Relaxed structures: ZrMoN2

One point defect at a time was put into ZrMoN2: Mo-on-Zr antisite (site 2 of 2); Mo vacancy (site 1 of 2). The perfect cell has 48 atoms. Its lattice was held, and the atoms relaxed.

ZrMoN2 (R-3), relaxed in PBEsol:
{"group": "R-3", "cell": {"a": 5.104, "c": 17.339}, "sites": [["Mo", "3a", 0, 0, 0], ["Mo", "6c", 0, 0, 0.1649], ["N", "18f", 0.002, 0.3232, 0.9152], ["Zr", "3b", 0, 0, 0.5], ["Zr", "6c", 0, 0, 0.3315]]}

A neutral Mo-on-Zr antisite (site 2 of 2) in ZrMoN2 (R-3), 48-atom cell, relaxed in PBEsol:
48
Lattice="-5.1042 2.9469 -5.7796 -5.1042 -2.9469 5.7796 0 5.8939 5.7796" pbc="T T T"
Mo -5.105 3.019 -2.924
N -4.293 1.443 -1.482
N -6.818 3.001 -1.485
N -4.235 4.444 -1.486
Zr -7.654 1.474 0.01
Zr -2.546 1.471 0.01
Zr -5.1 2.947 -0.031
Zr -5.102 5.892 0.02
N -8.56 0.013 1.464
N -3.446 0.02 1.46
N -5.948 1.42 1.461
N -0.818 1.471 1.465
N -8.518 2.971 1.464
N -3.359 2.986 1.464
N -6.022 4.436 1.479
N -3.38 5.823 1.478
N -5.902 7.417 1.478
Mo -5.099 -0.003 2.843
Mo -7.722 1.506 2.903
Mo -2.489 1.512 2.903
Zr -5.101 2.945 2.879
Mo -7.716 4.377 2.855
Mo -2.484 4.385 2.856
Mo -5.1 5.892 2.915
N -4.3 -1.527 4.28
N -6.823 0.068 4.279
N -4.181 1.454 4.28
N -6.844 2.904 4.294
N -1.685 2.919 4.293
N -9.385 4.42 4.294
N -4.255 4.469 4.298
N -6.756 5.87 4.297
N -1.643 5.877 4.294
Zr -5.102 -0.002 5.739
Zr -7.656 4.419 5.749
Zr -2.548 4.416 5.748
Mo -7.653 1.471 5.769
Mo -2.549 1.472 5.769
Zr -5.103 2.943 5.789
Mo -5.102 5.892 5.769
N -5.968 1.446 7.245
N -3.385 2.889 7.243
N -5.91 4.447 7.24
Mo -5.1 -0.002 8.659
Mo -5.097 2.873 8.682
Zr -7.653 4.419 8.659
Zr -2.549 4.419 8.659
Mo -5.101 2.945 11.548

A neutral Mo vacancy (site 1 of 2) in ZrMoN2 (R-3), 48-atom cell, relaxed in PBEsol:
{"group": "R-3", "cell": {"a": 10.208, "c": 17.339}, "sites": [["Mo", "6c", 0, 0, 0.1562], ["Mo", "9e", 0, 0.5, 0], ["Mo", "18f", 0.0015, 0.5015, 0.1654], ["N", "18f", 0.0005, 0.6614, 0.0848], ["N", "18f", 0.0038, 0.1699, 0.4167], ["N", "18f", 0.0041, 0.1722, 0.0863], ["N", "18f", 0.0073, 0.8341, 0.2471], ["Zr", "3b", 0, 0, 0.5], ["Zr", "6c", 0, 0, 0.3283], ["Zr", "9d", 0, 0.5, 0.5], ["Zr", "18f", 0.0007, 0.5014, 0.6683]]}
